Relaxed structures: Ti3Pt3GeSi2

In Ti3Pt3GeSi2, every Pt atom was replaced by V, Ni or Ir. Each began in the structure of Ti3Pt3GeSi2, and the atoms and the lattice relaxed within its symmetry.

Ti3Pt3GeSi2 (P-62m), relaxed in r2SCAN+rVV10 (VASP):
{"group": "P-62m", "cell": {"a": 6.417, "c": 3.809}, "sites": [["Ge", "1b", 0, 0, 0.5], ["Pt", "3f", 0, 0.732, 0], ["Si", "2c", "1/3", "2/3", 0], ["Ti", "3g", 0, 0.4174, 0.5]]}

Ti3V3GeSi2 (P-62m), spin-polarized, relaxed in PBEsol (VASP):
{"group": "P-62m", "cell": {"a": 6.664, "c": 3.357}, "sites": [["Ge", "1b", 0, 0, 0.5], ["Si", "2c", "1/3", "2/3", 0], ["Ti", "3g", 0, 0.4058, 0.5], ["V", "3f", 0, 0.7351, 0]]}

Ti3Ir3GeSi2 (P-62m), relaxed in PBEsol (VASP):
{"group": "P-62m", "cell": {"a": 6.27, "c": 3.858}, "sites": [["Ge", "1b", 0, 0, 0.5], ["Ir", "3f", 0, 0.7435, 0], ["Si", "2c", "1/3", "2/3", 0], ["Ti", "3g", 0, 0.4294, 0.5]]}

Ti3Ir3GeSi2 (P-62m), relaxed in r2SCAN+rVV10 (VASP):
{"group": "P-62m", "cell": {"a": 6.282, "c": 3.878}, "sites": [["Ge", "1b", 0, 0, 0.5], ["Ir", "3f", 0, 0.7425, 0], ["Si", "2c", "1/3", "2/3", 0], ["Ti", "3g", 0, 0.431, 0.5]]}

Ti3Ni3GeSi2 (P-62m), held on the lattice of Ti3Pt3GeSi2, relaxed in PBEsol (VASP):
{"group": "P-62m", "cell": {"a": 6.403, "c": 3.786}, "sites": [["Ge", "1b", 0, 0, 0.5], ["Ni", "3f", 0, 0.739, 0], ["Si", "2c", "1/3", "2/3", 0], ["Ti", "3g", 0, 0.4268, 0.5]]}
